Relaxed structures from a DFT study of interstitial Pd in HfO2 (P21/c)

They can include metastable forms and reference structures, such as a clean host or a free molecule. Learned potentials proposed many of the starting structures, and made any amorphous part.

A periodic cell (Hf24O48Pd, charge +2), relaxed in r2SCAN:
73
Lattice="5.9776 -5.1817 -5.2301 5.9776 5.1817 -5.2301 3.3847 0 10.4407" pbc="T T T"
O 8.426 0.859 -7.015
Hf 10.116 -0.223 -6.706
Hf 7.243 2.349 -6.333
O 8.988 -1.753 -6.023
O 10.835 1.252 -5.319
O 6.226 -1.261 -5.156
O 11.331 -1.251 -5.111
O 6.137 3.902 -5.077
O 8.073 1.743 -4.455
O 8.002 -3.464 -4.378
Hf 9.817 -2.356 -4.141
Hf 9.832 2.724 -4.145
Hf 6.943 0.216 -3.768
Hf 12.008 0.196 -3.699
Hf 6.6 -4.994 -3.552
O 8.632 -0.869 -3.46
O 5.365 1.332 -2.788
O 5.191 -3.811 -2.667
O 10.423 1.315 -2.732
O 5.892 -1.374 -2.575
O 10.911 -1.354 -2.51
O 5.718 3.845 -2.455
O 7.56 -4.355 -1.804
O 7.613 0.843 -1.832
O 2.593 0.898 -1.791
O 12.718 0.851 -1.802
Hf 4.482 -0.193 -1.692
Hf 9.337 -0.228 -1.529
Hf 14.42 -0.226 -1.526
Hf 6.459 -2.814 -1.065
Hf 6.494 2.386 -1.093
O 3.081 -1.729 -0.872
O 8.178 -1.753 -0.83
O 8.193 3.462 -0.846
O 4.948 1.27 -0.169
O 9.975 1.254 -0.135
Pd 2.55 -0.007 -0.01
O 5.383 -1.263 0.06
O 10.47 -1.26 0.101
O 7.177 -3.456 0.816
O 7.199 1.744 0.798
O 12.262 1.751 0.799
Hf 8.904 -2.378 1.074
Hf 8.912 2.807 1.07
Hf 6.025 0.219 1.492
Hf 11.109 0.22 1.495
O 2.511 -0.907 1.775
O 7.726 -0.86 1.769
O 12.836 -0.844 1.794
O 7.755 4.321 1.798
O 9.587 -3.848 2.517
O 4.405 1.315 2.457
O 9.533 1.347 2.476
O 4.879 -1.34 2.68
O 10.022 -1.321 2.697
O 10.063 3.86 2.736
O 6.711 0.852 3.401
Hf 3.362 -0.19 3.696
Hf 8.435 -0.204 3.665
Hf 5.563 -2.809 4.121
Hf 10.612 -2.731 4.111
Hf 5.554 2.369 4.127
O 7.292 -1.737 4.378
O 7.271 3.429 4.397
O 9.082 -3.928 5.14
O 3.98 1.241 5.101
O 9.113 1.242 5.078
O 4.51 -1.248 5.325
O 6.272 1.719 6.044
Hf 8.006 -2.374 6.261
Hf 7.974 2.79 6.29
Hf 5.128 0.185 6.729
O 6.91 -0.828 6.994

A periodic cell (Hf24O48Pd, charge +4), relaxed in r2SCAN:
73
Lattice="5.9776 -5.1817 -5.2301 5.9776 5.1817 -5.2301 3.3847 0 10.4407" pbc="T T T"
Hf 10.271 -0.152 -7.063
O 8.541 0.96 -7.146
Hf 7.325 2.386 -6.386
Hf 7.288 -2.773 -6.302
O 8.985 -1.405 -5.891
O 10.742 1.347 -5.529
O 6.23 -1.256 -5.083
O 6.269 3.912 -5.105
O 11.185 -1.102 -4.973
O 8.13 -3.507 -4.478
Pd 9.548 0.093 -4.546
O 8.168 1.513 -4.449
Hf 9.851 -2.608 -4.061
Hf 6.71 0.17 -3.646
Hf 12.216 0.193 -3.606
O 8.495 -1.03 -3.343
O 10.298 1.158 -3.011
O 5.391 -3.848 -2.803
O 5.295 1.32 -2.723
O 5.784 -1.332 -2.472
O 5.825 3.812 -2.508
O 10.864 -1.405 -2.448
O 7.656 0.865 -1.854
O 7.673 -4.279 -1.84
O 12.711 0.875 -1.782
O 2.563 1.008 -1.827
Hf 4.187 -0.188 -1.512
Hf 14.521 -0.231 -1.474
Hf 9.372 -0.274 -1.435
Hf 6.508 -2.8 -1.111
Hf 6.53 2.318 -1.123
O 8.157 -1.708 -0.784
O 2.984 -1.632 -0.722
O 8.126 3.51 -0.75
O 10.028 1.27 -0.191
O 4.906 1.324 -0.121
O 10.468 -1.27 0.137
O 5.373 -1.211 0.113
O 7.173 -3.467 0.777
O 7.219 1.71 0.775
O 12.336 1.722 0.806
Hf 8.949 -2.403 1.109
Hf 3.85 -2.22 1.073
Hf 8.952 2.792 1.075
Hf 0.96 0.209 1.497
Hf 6.125 0.189 1.538
Hf 11.109 0.224 1.483
O 12.822 -0.911 1.729
O 7.769 -0.916 1.836
O 2.608 -0.919 1.869
O 7.805 4.267 1.869
O 9.56 -3.851 2.515
O 4.501 1.213 2.523
O 9.565 1.328 2.464
O 4.939 -1.441 2.734
O 10.085 -1.321 2.735
O 10.083 3.853 2.73
O 6.816 0.87 3.399
Hf 3.378 -0.233 3.744
Hf 8.523 -0.2 3.697
Hf 5.678 -2.731 4.227
Hf 5.629 2.341 4.159
O 7.327 3.459 4.414
O 7.335 -1.678 4.461
O 9.173 -3.907 5.091
O 4.023 1.254 5.128
O 9.197 1.276 5.115
O 4.521 -1.259 5.352
O 6.371 1.681 6
Hf 8.046 -2.361 6.327
Hf 8.063 2.776 6.263
Hf 5.167 0.237 6.76
O 6.862 -0.88 7.082

A periodic cell (Hf24O48Pd), relaxed in r2SCAN:
73
Lattice="5.9776 -5.1817 -5.2301 5.9776 5.1817 -5.2301 3.3847 0 10.4407" pbc="T T T"
O 8.517 0.871 -7.04
Hf 10.263 -0.274 -6.846
Hf 7.327 -2.828 -6.331
Hf 7.306 2.388 -6.308
O 9.113 -1.854 -6.157
O 10.919 1.237 -5.38
O 11.471 -1.327 -5.175
O 6.222 3.957 -5.154
O 6.224 -1.279 -5.101
O 8.087 -3.497 -4.484
Pd 9.188 0.285 -4.524
O 7.841 1.988 -4.279
Hf 9.817 -2.406 -4.197
Hf 12.007 0.194 -3.71
Hf 6.758 0.177 -3.64
O 8.415 -1.163 -3.265
O 5.332 -3.859 -2.753
O 5.267 1.328 -2.706
O 10.485 1.42 -2.688
O 5.849 3.82 -2.559
O 5.757 -1.341 -2.464
O 10.911 -1.313 -2.51
O 7.633 -4.293 -1.82
O 2.48 0.805 -1.804
O 7.638 0.822 -1.824
O 12.75 0.856 -1.816
Hf 14.463 -0.217 -1.553
Hf 9.347 -0.257 -1.505
Hf 4.205 -0.226 -1.503
Hf 6.474 -2.808 -1.074
Hf 6.486 2.363 -1.107
O 8.219 3.432 -0.853
O 3.072 -1.758 -0.789
O 8.159 -1.705 -0.74
O 4.907 1.227 -0.112
O 9.997 1.232 -0.111
O 5.368 -1.261 0.144
O 10.492 -1.269 0.111
O 7.212 -3.473 0.808
O 7.227 1.699 0.782
O 12.301 1.717 0.795
Hf 8.92 -2.382 1.101
Hf 3.787 -2.274 1.145
Hf 8.928 2.793 1.072
Hf 0.915 0.235 1.496
Hf 6.041 0.22 1.531
Hf 11.13 0.212 1.518
O 12.871 -0.866 1.744
O 7.745 -0.882 1.822
O 2.672 -0.763 1.799
O 7.753 4.301 1.783
O 9.571 -3.86 2.484
O 9.57 1.325 2.496
O 4.482 1.361 2.496
O 4.945 -1.286 2.749
O 10.067 -1.338 2.724
O 10.061 3.828 2.711
O 6.778 0.868 3.418
Hf 3.375 -0.187 3.713
Hf 8.487 -0.23 3.697
Hf 5.591 -2.806 4.139
Hf 5.599 2.374 4.13
O 7.311 -1.734 4.408
O 7.318 3.441 4.388
O 9.125 -3.92 5.089
O 9.112 1.233 5.101
O 4.025 1.26 5.107
O 4.516 -1.262 5.343
O 6.334 1.723 6.026
Hf 8.037 -2.397 6.298
Hf 8.07 2.798 6.271
Hf 5.169 0.204 6.737
O 6.884 -0.873 7.015

A periodic cell (Hf24O48Pd, charge -2), relaxed in r2SCAN:
73
Lattice="5.9776 -5.1817 -5.2301 5.9776 5.1817 -5.2301 3.3847 0 10.4407" pbc="T T T"
O 8.427 0.842 -7.006
Hf 10.197 -0.213 -6.752
Hf 7.29 2.409 -6.336
Hf 7.334 -2.839 -6.238
O 9.024 -1.749 -6.022
O 10.809 1.246 -5.316
O 11.39 -1.254 -5.163
O 6.122 -1.1 -5.186
O 6.2 3.983 -5.144
O 7.99 1.83 -4.432
Hf 9.861 -2.483 -4.241
Hf 4.692 -2.372 -4.102
Hf 9.764 2.824 -4.123
Hf 6.949 -4.858 -3.692
Hf 11.97 0.222 -3.727
Hf 6.865 0.324 -3.745
O 8.857 -0.534 -3.594
Pd 7.527 -2.197 -3.411
O 5.31 1.389 -2.781
O 5.133 -3.901 -2.668
O 10.45 1.382 -2.708
O 10.93 -1.362 -2.536
O 5.776 3.859 -2.526
O 5.596 -1.255 -2.406
O 2.526 1.049 -2.075
O 7.62 0.86 -1.838
O 12.722 0.862 -1.831
O 7.555 -4.465 -1.679
Hf 9.359 -0.194 -1.575
Hf 14.46 -0.19 -1.565
Hf 4.067 -0.135 -1.49
Hf 6.398 -2.819 -1.111
Hf 6.474 2.401 -1.15
O 3.019 -1.707 -0.802
O 8.14 -1.682 -0.818
O 8.21 3.392 -0.812
O 5.003 1.271 -0.182
O 9.99 1.241 -0.131
O 10.477 -1.261 0.079
O 5.321 -1.261 0.155
O 2.511 1.02 0.308
O 7.163 -3.439 0.802
O 7.208 1.719 0.798
O 12.3 1.709 0.802
Hf 8.907 -2.378 1.061
Hf 8.9 2.808 1.073
Hf 6.034 0.195 1.491
Hf 11.119 0.204 1.516
O 7.734 -0.88 1.784
O 12.8 -0.898 1.802
O 7.721 4.319 1.763
O 2.594 -0.958 1.91
O 9.502 -3.873 2.441
O 4.459 1.284 2.457
O 9.545 1.337 2.464
O 10.034 -1.356 2.696
O 4.964 -1.329 2.735
O 10.04 3.861 2.693
O 6.762 0.876 3.374
Hf 3.358 -0.247 3.7
Hf 8.472 -0.204 3.664
Hf 5.601 -2.802 4.145
Hf 5.593 2.377 4.087
O 7.286 -1.716 4.404
O 7.284 3.495 4.37
O 9.089 -3.899 5.066
O 4.003 1.278 5.062
O 9.103 1.338 5.051
O 4.488 -1.26 5.312
O 6.354 1.715 5.908
Hf 8.049 2.858 6.267
Hf 5.145 0.257 6.665
O 6.792 -0.878 7.013

A periodic cell (Hf24O48Pd, charge -1, atomic moments summing to 0.9 μB), relaxed in r2SCAN:
73
Lattice="5.9776 -5.1817 -5.2301 5.9776 5.1817 -5.2301 3.3847 0 10.4407" pbc="T T T"
O 8.431 0.854 -7.015
Hf 10.184 -0.208 -6.753
Hf 7.317 -2.839 -6.345
Hf 7.293 2.407 -6.336
O 9.027 -1.758 -6.048
O 10.812 1.252 -5.321
O 6.171 -1.162 -5.181
O 11.402 -1.248 -5.167
O 6.196 3.972 -5.132
O 7.998 1.825 -4.433
Hf 9.908 -2.43 -4.241
Hf 9.76 2.832 -4.137
Hf 6.882 0.3 -3.751
Hf 6.866 -4.923 -3.665
Hf 11.979 0.235 -3.723
O 8.857 -0.565 -3.611
Pd 7.564 -2.251 -3.378
O 5.31 1.361 -2.778
O 5.143 -3.911 -2.692
O 10.446 1.38 -2.718
O 10.943 -1.352 -2.534
O 5.617 -1.295 -2.458
O 5.772 3.842 -2.523
O 2.516 0.943 -1.968
O 7.618 0.844 -1.844
O 12.731 0.87 -1.83
O 7.552 -4.445 -1.701
Hf 9.363 -0.197 -1.572
Hf 14.451 -0.2 -1.559
Hf 4.155 -0.186 -1.541
Hf 6.405 -2.812 -1.088
Hf 6.476 2.382 -1.149
O 3.019 -1.684 -0.804
O 8.146 -1.677 -0.801
O 8.204 3.396 -0.831
O 4.952 1.267 -0.18
O 9.986 1.244 -0.141
O 5.333 -1.251 0.127
O 10.483 -1.257 0.075
O 2.34 1.324 0.52
O 7.174 -3.439 0.806
O 7.188 1.725 0.789
O 12.295 1.712 0.787
Hf 8.908 -2.367 1.052
Hf 8.896 2.808 1.067
Hf 6.033 0.197 1.501
Hf 11.12 0.214 1.504
O 7.737 -0.872 1.79
O 12.807 -0.889 1.794
O 7.729 4.324 1.769
O 2.589 -0.917 1.865
O 9.534 -3.851 2.454
O 4.468 1.307 2.457
O 9.544 1.338 2.459
O 4.949 -1.324 2.72
O 10.045 -1.347 2.686
O 10.035 3.861 2.696
O 6.763 0.872 3.39
Hf 3.351 -0.234 3.687
Hf 8.475 -0.207 3.671
Hf 5.59 -2.798 4.131
Hf 5.588 2.373 4.098
O 7.293 -1.72 4.397
O 7.289 3.479 4.379
O 9.125 -3.888 5.07
O 3.999 1.27 5.067
O 9.111 1.31 5.057
O 4.487 -1.26 5.312
O 6.33 1.721 5.957
Hf 8.055 -2.38 6.31
Hf 8.035 2.836 6.275
Hf 5.142 0.23 6.681
O 6.81 -0.879 6.989

A periodic cell (Hf24O48Pd, charge +1, atomic moments summing to 1 μB), relaxed in r2SCAN:
73
Lattice="5.9776 -5.1817 -5.2301 5.9776 5.1817 -5.2301 3.3847 0 10.4407" pbc="T T T"
O 8.609 0.958 -7.089
Hf 10.424 -0.225 -6.927
Hf 7.313 -2.816 -6.317
Hf 7.283 2.423 -6.303
O 9.108 -1.762 -6.096
O 10.941 1.257 -5.382
O 11.401 -1.273 -5.155
O 6.173 -1.288 -5.066
Pd 8.691 0.126 -5.104
O 6.243 3.94 -5.148
O 8.097 -3.445 -4.444
O 7.929 1.89 -4.25
Hf 9.841 -2.427 -4.142
Hf 9.801 2.838 -4.103
Hf 12.022 0.211 -3.724
Hf 6.694 0.167 -3.56
O 8.509 -0.99 -3.314
O 5.382 -3.864 -2.778
O 5.239 1.342 -2.67
O 10.406 1.315 -2.749
O 5.907 3.8 -2.565
O 10.91 -1.333 -2.528
O 5.752 -1.349 -2.444
O 7.637 -4.329 -1.809
O 2.487 0.842 -1.777
O 7.591 0.807 -1.76
O 12.729 0.857 -1.826
Hf 4.187 -0.228 -1.468
Hf 9.359 -0.228 -1.502
Hf 14.455 -0.207 -1.55
Hf 6.503 -2.806 -1.069
Hf 6.485 2.358 -1.064
O 3.048 -1.748 -0.764
O 8.2 -1.729 -0.776
O 8.209 3.427 -0.826
O 4.892 1.244 -0.08
O 9.99 1.244 -0.108
O 5.378 -1.256 0.141
O 10.511 -1.257 0.115
O 7.223 -3.452 0.821
O 7.207 1.723 0.826
O 12.303 1.696 0.778
Hf 8.936 -2.378 1.099
Hf 8.931 2.8 1.089
Hf 0.979 0.222 1.478
Hf 6.048 0.202 1.543
Hf 11.138 0.207 1.521
O 7.77 -0.87 1.82
O 12.899 -0.862 1.761
O 2.702 -0.802 1.79
O 7.758 4.32 1.782
O 9.575 -3.843 2.491
O 4.477 1.331 2.512
O 9.596 1.328 2.522
O 4.953 -1.347 2.741
O 10.055 3.844 2.719
O 10.088 -1.32 2.751
O 6.771 0.854 3.436
Hf 3.383 -0.214 3.719
Hf 8.477 -0.23 3.717
Hf 5.583 -2.821 4.132
Hf 5.599 2.371 4.136
O 7.293 -1.741 4.411
O 7.324 3.442 4.391
O 9.148 -3.93 5.084
O 9.114 1.245 5.135
O 4.03 1.255 5.112
O 4.519 -1.263 5.35
O 6.333 1.727 6.034
Hf 8.014 -2.4 6.298
Hf 8.062 2.789 6.27
Hf 5.167 0.212 6.744
O 6.879 -0.873 7.044

A periodic cell (Hf24O48Pd, charge +3, atomic moments summing to 0.9 μB), relaxed in r2SCAN:
73
Lattice="5.9776 -5.1817 -5.2301 5.9776 5.1817 -5.2301 3.3847 0 10.4407" pbc="T T T"
O 8.428 0.863 -7.013
Hf 10.11 -0.227 -6.704
O 8.977 -1.762 -6.018
O 10.838 1.251 -5.319
O 6.222 -1.259 -5.155
O 11.328 -1.254 -5.115
O 6.139 3.909 -5.08
O 8.083 1.754 -4.458
O 8.012 -3.487 -4.375
Hf 9.83 -2.351 -4.134
Hf 9.855 2.703 -4.14
Hf 6.949 0.22 -3.771
Hf 12.011 0.188 -3.7
Hf 6.568 -4.997 -3.555
O 8.631 -0.871 -3.462
O 5.367 1.332 -2.789
O 5.185 -3.811 -2.662
O 10.43 1.31 -2.73
O 5.898 -1.377 -2.583
O 10.914 -1.351 -2.51
O 5.715 3.843 -2.455
O 7.57 -4.356 -1.824
O 7.615 0.846 -1.835
O 2.599 0.891 -1.757
O 12.73 0.869 -1.81
Hf 4.514 -0.191 -1.689
Hf 9.338 -0.226 -1.526
Hf 14.421 -0.224 -1.53
Hf 6.465 -2.813 -1.069
Hf 6.495 2.387 -1.092
O 3.071 -1.703 -0.872
O 8.191 3.468 -0.851
O 8.176 -1.749 -0.83
O 4.944 1.266 -0.165
O 9.976 1.256 -0.135
Pd 2.552 -0.004 -0.009
O 5.382 -1.269 0.057
O 10.469 -1.263 0.101
O 7.191 -3.475 0.798
O 7.2 1.739 0.797
O 12.267 1.743 0.797
Hf 8.907 -2.378 1.071
Hf 8.912 2.801 1.069
Hf 6.024 0.217 1.495
Hf 11.107 0.218 1.492
O 2.506 -0.898 1.741
O 7.714 -0.876 1.776
O 12.832 -0.852 1.799
O 7.754 4.315 1.799
O 9.6 -3.848 2.517
O 4.403 1.313 2.459
O 9.531 1.344 2.477
O 4.867 -1.34 2.679
O 10.015 -1.317 2.696
O 10.064 3.861 2.736
O 6.713 0.859 3.398
Hf 3.373 -0.186 3.706
Hf 8.433 -0.196 3.666
Hf 5.56 -2.81 4.125
Hf 10.589 -2.71 4.106
Hf 10.614 2.344 4.1
Hf 5.555 2.374 4.127
O 7.276 -1.715 4.398
O 7.268 3.436 4.399
O 9.084 -3.92 5.139
O 3.983 1.24 5.102
O 9.116 1.246 5.081
O 4.507 -1.247 5.325
O 6.275 1.708 6.048
Hf 8.002 -2.376 6.265
Hf 7.973 2.787 6.288
Hf 5.117 0.179 6.721
O 6.898 -0.831 7.019

A periodic cell (Hf24O48Pd, charge +3, atomic moments summing to 1 μB), relaxed in r2SCAN:
73
Lattice="5.9776 -5.1817 -5.2301 5.9776 5.1817 -5.2301 3.3847 0 10.4407" pbc="T T T"
O 8.422 0.85 -7.001
Hf 10.207 -0.172 -6.736
Hf 7.337 -2.785 -6.306
Hf 7.314 2.394 -6.258
O 9.026 -1.719 -6.085
O 10.846 1.266 -5.338
O 6.233 3.923 -5.155
O 6.202 -1.261 -5.103
O 11.315 -1.235 -5.133
O 7.994 -3.428 -4.43
O 8.04 1.741 -4.393
Hf 9.752 -2.374 -4.159
Hf 4.697 -2.339 -4.109
Hf 4.719 2.713 -4.119
Hf 9.76 2.828 -4.143
Hf 6.888 0.203 -3.688
Hf 11.951 0.192 -3.733
O 8.611 -0.848 -3.43
O 5.259 -3.847 -2.728
O 5.304 1.321 -2.711
O 10.444 1.35 -2.705
O 5.804 -1.338 -2.49
O 10.926 -1.313 -2.517
O 5.735 3.855 -2.529
O 7.572 -4.303 -1.802
O 2.483 0.855 -1.814
O 7.602 0.865 -1.793
O 12.783 0.89 -1.787
Hf 4.216 -0.209 -1.51
Hf 9.32 -0.179 -1.544
Hf 6.433 -2.781 -1.079
Hf 6.421 2.383 -1.095
O 3.059 -1.732 -0.805
O 8.209 -1.731 -0.798
O 8.141 3.47 -0.839
O 4.845 1.269 -0.12
O 9.938 1.293 -0.076
Pd 12.744 -0.009 -0.016
O 5.363 -1.242 0.11
O 10.56 -1.175 0.092
O 12.236 1.71 0.848
O 7.138 1.77 0.808
O 7.15 -3.424 0.863
Hf 8.86 2.823 1.029
Hf 8.838 -2.38 1.077
Hf 0.887 0.212 1.532
Hf 5.992 0.236 1.501
Hf 10.834 0.245 1.731
O 12.747 -0.881 1.769
O 2.6 -0.842 1.794
O 7.731 -0.82 1.801
O 7.761 4.372 1.765
O 9.601 -3.835 2.451
O 4.403 1.358 2.483
O 9.421 1.398 2.575
O 10.139 3.816 2.636
O 4.9 -1.302 2.703
O 9.965 -1.323 2.752
O 6.691 0.868 3.433
Hf 8.726 4.975 3.49
Hf 3.315 -0.177 3.68
Hf 8.369 -0.216 3.752
Hf 5.482 -2.691 4.116
Hf 5.512 2.352 4.09
O 7.33 3.475 4.346
O 7.245 -1.744 4.438
O 9.054 -3.959 5.094
O 4 1.297 5.098
O 9.102 1.253 5.144
O 4.486 -1.223 5.29
O 6.346 1.757 5.989
Hf 5.219 0.239 6.686
O 6.892 -0.86 7.004

A periodic cell (Hf24O48Pd, charge +1, atomic moments summing to 1 μB), relaxed in r2SCAN:
73
Lattice="5.9776 -5.1817 -5.2301 5.9776 5.1817 -5.2301 3.3847 0 10.4407" pbc="T T T"
O 8.426 0.825 -7.033
Hf 10.135 -0.225 -6.722
Hf 7.286 2.358 -6.351
Hf 7.256 -2.757 -6.326
O 8.999 -1.744 -6.027
O 10.847 1.243 -5.331
O 6.222 -1.244 -5.172
O 11.33 -1.255 -5.117
O 6.148 3.902 -5.093
O 8.07 1.742 -4.472
O 7.938 -3.342 -4.316
Hf 9.811 2.753 -4.171
Hf 9.781 -2.356 -4.142
Hf 6.932 0.224 -3.781
Hf 12.001 0.201 -3.712
Hf 6.661 -4.993 -3.566
O 8.645 -0.819 -3.468
O 5.361 1.331 -2.803
O 5.21 -3.823 -2.688
O 10.426 1.334 -2.747
O 5.88 -1.365 -2.587
O 10.905 -1.346 -2.521
O 5.727 3.845 -2.467
O 2.607 0.971 -1.907
O 7.568 -4.353 -1.789
O 7.614 0.857 -1.837
O 12.719 0.852 -1.815
Hf 4.426 -0.198 -1.712
Hf 9.336 -0.214 -1.542
Hf 14.433 -0.222 -1.539
Hf 6.451 -2.81 -1.082
Hf 6.482 2.386 -1.096
O 3.137 -1.816 -0.935
O 8.177 -1.745 -0.846
O 8.176 3.465 -0.804
O 4.941 1.273 -0.18
O 9.981 1.258 -0.146
Pd 2.583 0.023 0.005
O 5.393 -1.259 0.052
O 10.471 -1.259 0.089
O 7.177 -3.449 0.806
O 7.2 1.738 0.795
O 12.276 1.742 0.786
Hf 8.904 -2.377 1.06
Hf 8.914 2.811 1.072
Hf 6.021 0.219 1.478
Hf 11.119 0.213 1.482
O 7.734 -0.855 1.754
O 12.837 -0.861 1.78
O 7.75 4.322 1.792
O 2.505 -0.98 1.879
O 9.567 -3.856 2.501
O 4.405 1.315 2.451
O 9.548 1.34 2.462
O 4.907 -1.331 2.673
O 10.027 -1.339 2.687
O 10.07 3.862 2.721
O 6.724 0.856 3.38
Hf 3.359 -0.22 3.692
Hf 8.452 -0.204 3.653
Hf 5.573 -2.808 4.109
Hf 5.561 2.368 4.102
O 7.299 -1.738 4.362
O 7.272 3.44 4.377
O 9.083 -3.929 5.119
O 3.985 1.249 5.094
O 9.121 1.251 5.057
O 4.51 -1.251 5.31
O 6.296 1.712 5.98
Hf 8.029 -2.379 6.247
Hf 7.991 2.791 6.266
Hf 5.138 0.214 6.713
O 6.905 -0.837 6.958

A periodic cell (Hf48O96Pd, charge +2), relaxed in r2SCAN:
145
Lattice="-4.249 10.3634 -5.2171 -4.249 -10.3634 -5.2171 -6.8419 0 10.4537" pbc="T T T"
Hf -7.873 0.198 -8.757
O -8.748 -1.32 -7.662
O -6.861 -4.301 -7.028
O -6.914 0.86 -7.014
Hf -10.333 -0.215 -6.674
Hf -8.032 -2.806 -6.287
Hf -8.046 2.409 -6.28
O -6.312 -1.711 -6.056
O -6.314 3.463 -6.023
O -4.491 1.259 -5.35
O -4.519 -9.1 -5.287
O -4.487 -3.923 -5.341
O -9.597 1.258 -5.319
O -4.5 6.425 -5.33
O -9.127 -1.257 -5.104
O -7.29 -3.449 -4.412
O -7.27 1.744 -4.417
O -7.321 6.892 -4.414
Hf -5.618 -7.531 -4.133
Hf -10.678 -2.407 -4.142
Hf -5.557 -2.379 -4.144
Hf -5.555 2.825 -4.128
Hf -5.636 7.968 -4.12
Hf -8.47 -4.962 -3.686
Hf -3.352 -4.961 -3.691
Hf -8.392 0.217 -3.748
Hf -3.351 0.216 -3.69
Hf -8.477 5.388 -3.68
Hf -3.353 5.402 -3.696
O -6.755 -6.033 -3.41
O -11.809 -0.857 -3.409
O -6.702 -0.854 -3.441
O -6.747 4.315 -3.409
O -9.976 1.322 -2.76
O -5.032 -8.984 -2.666
O -10.041 -3.852 -2.702
O -4.925 -3.848 -2.729
O -4.912 1.343 -2.727
O -4.919 6.53 -2.719
O -4.434 -6.509 -2.502
O -9.442 -1.377 -2.538
O -4.426 -1.338 -2.498
O -9.556 3.836 -2.485
O -4.431 3.86 -2.494
O -7.721 -4.328 -1.794
O -2.613 -4.317 -1.81
O -12.743 0.9 -1.766
O -7.717 0.853 -1.809
O -2.609 0.878 -1.798
O -7.728 6.05 -1.795
Hf -10.851 -0.197 -1.665
Hf -6.005 -5.4 -1.519
Hf -5.991 -0.218 -1.52
Hf -5.999 4.978 -1.525
Hf -8.858 -2.831 -1.071
Hf -3.805 -2.816 -1.092
Hf -8.839 2.397 -1.084
Hf -3.798 2.379 -1.083
Hf -8.92 7.54 -1.077
O -7.185 -6.913 -0.792
O -12.266 -1.728 -0.84
O -7.162 -1.73 -0.806
O -2.095 -1.732 -0.807
O -7.155 3.474 -0.79
O -2.074 3.469 -0.805
O -7.205 8.621 -0.788
O -10.469 -3.923 -0.092
O -5.369 -3.932 -0.11
O -10.383 1.278 -0.149
O -5.359 1.257 -0.112
O -10.478 6.439 -0.095
O -5.355 6.441 -0.106
Pd -12.783 -0.001 0.015
O -9.988 -6.439 0.137
O -4.871 -6.44 0.118
O -9.956 -1.263 0.083
O -4.868 -1.256 0.125
O -9.975 3.94 0.126
O -4.857 3.934 0.123
O -8.152 -3.467 0.818
O -13.256 -3.45 0.809
O -8.13 1.733 0.82
O -3.065 1.733 0.82
O -8.16 6.901 0.819
O -8.162 -8.65 0.852
O -13.299 1.727 0.871
Hf -6.443 -7.556 1.082
Hf -11.492 -2.458 1.1
Hf -6.428 -2.378 1.096
Hf -11.501 2.847 1.104
Hf -6.421 2.817 1.105
Hf -9.31 -4.978 1.542
Hf -9.306 0.225 1.514
Hf -4.235 0.219 1.533
Hf -9.322 5.409 1.54
O -7.613 -6.06 1.823
O -12.823 -0.899 1.798
O -7.617 -0.876 1.811
O -2.509 -0.851 1.821
O -12.727 4.296 1.814
O -7.613 4.318 1.823
O -10.891 -3.858 2.507
O -5.795 -3.858 2.507
O -10.919 1.324 2.472
O -5.8 1.34 2.511
O -10.907 6.521 2.517
O -10.425 -6.504 2.742
O -10.465 -1.339 2.703
O -5.314 -1.341 2.74
O -10.411 3.844 2.732
O -5.301 3.85 2.742
O -10.397 9.041 2.777
O -8.591 -4.317 3.433
O -8.604 0.861 3.416
O -8.591 6.067 3.436
O -3.525 0.855 3.454
Hf -12.006 -5.384 3.708
Hf -6.872 -5.401 3.709
Hf -11.982 -0.188 3.72
Hf -6.875 -0.215 3.704
Hf -11.995 4.956 3.71
Hf -6.874 4.962 3.705
Hf -9.825 -7.905 4.15
Hf -9.759 -2.803 4.149
Hf -9.755 2.374 4.146
Hf -9.816 7.518 4.146
Hf -4.67 2.381 4.157
O -8.061 -6.913 4.44
O -8.049 -1.717 4.43
O -8.042 3.453 4.428
O -6.225 1.247 5.134
O -10.848 -6.44 5.341
O -10.843 -1.245 5.334
O -10.839 3.926 5.345
O -5.735 -1.257 5.363
O -10.933 9.086 5.398
O -9.026 -3.452 6.039
O -9.019 1.717 6.037
Hf -7.314 -2.373 6.321
Hf -7.31 2.804 6.318
Hf -5.086 0.19 6.747
O -8.477 4.318 7.034
O -8.465 -0.861 7.051
O -6.602 1.341 7.764
Hf -7.762 -0.223 8.953
